Relaxed structures: In6TeS5

A uniaxial stress strained a sheet of In6TeS5 along a shortest lattice vector. Positive strain is tensile. The atoms and the rest of the lattice relaxed, so that the only stress is the imposed one.

A sheet of In6TeS5, -1.5% uniaxial strain along a shortest lattice vector, relaxed in PBEsol (GPAW):
12
Lattice="6.6505 0 0 -3.3253 5.8741 0 0 0 18.1554" pbc="T T F"
Te -2.209 3.916 6.141
S 4.441 0 6.556
S 1.115 1.958 6.556
In 2.233 0.049 7.731
In 5.558 1.909 7.731
In 2.153 3.916 7.731
In 2.213 0.004 10.498
In 5.538 1.954 10.498
In 2.206 3.916 10.498
S 4.443 0 11.67
S 1.118 1.958 11.67
S -2.207 3.916 11.654

A sheet of In6TeS5, -0.75% uniaxial strain along a shortest lattice vector, relaxed in PBEsol (GPAW):
12
Lattice="6.7012 0 0 -3.3506 5.8603 0 0 0 18.1554" pbc="T T F"
Te -2.23 3.907 6.15
S 4.471 0 6.559
S 1.12 1.954 6.559
In 2.257 0.051 7.731
In 5.608 1.902 7.731
In 2.171 3.907 7.731
In 2.234 0.005 10.498
In 5.584 1.948 10.498
In 2.225 3.907 10.498
S -2.229 3.907 11.646
S 4.472 0 11.665
S 1.122 1.953 11.665

A sheet of In6TeS5, +0.75% uniaxial strain along a shortest lattice vector, relaxed in PBEsol (GPAW):
12
Lattice="6.8024 0 0 -3.4012 5.835 0 0 0 18.1554" pbc="T T F"
Te 4.531 3.89 6.167
S 4.532 0 6.567
S 1.131 1.945 6.567
In 2.305 0.054 7.73
In -1.096 1.891 7.73
In 2.208 3.89 7.73
In 2.274 0.007 10.499
In -1.127 1.938 10.499
In 2.262 3.89 10.499
S 4.53 3.89 11.63
S 4.53 0 11.656
S 1.129 1.945 11.656

A sheet of In6TeS5, +1.5% uniaxial strain along a shortest lattice vector, relaxed in PBEsol (GPAW):
12
Lattice="6.8531 0 0 -3.4265 5.8233 0 0 0 18.1554" pbc="T T F"
Te 4.561 3.882 6.176
S 4.562 0.001 6.572
S 1.136 1.941 6.572
In 2.328 0.055 7.73
In -1.098 1.886 7.73
In 2.227 3.882 7.73
In 2.295 0.008 10.5
In -1.132 1.933 10.5
In 2.281 3.882 10.499
S 4.56 3.882 11.622
S 4.56 0 11.651
S 1.133 1.941 11.651

A sheet of In6TeS5, +1.5% uniaxial strain along a shortest lattice vector, other dimensions held, relaxed in PBEsol (GPAW):
12
Lattice="6.8531 0 0 -3.4265 5.8472 0 0 0 18.1554" pbc="T T F"
Te 4.563 3.898 6.182
S 4.564 0 6.576
S 1.137 1.949 6.576
In 2.327 0.057 7.73
In -1.1 1.892 7.73
In 2.223 3.898 7.73
In 2.294 0.009 10.5
In -1.133 1.941 10.5
In 2.279 3.898 10.499
S 4.562 0 11.647
S 1.135 1.949 11.647
S 4.562 3.898 11.617
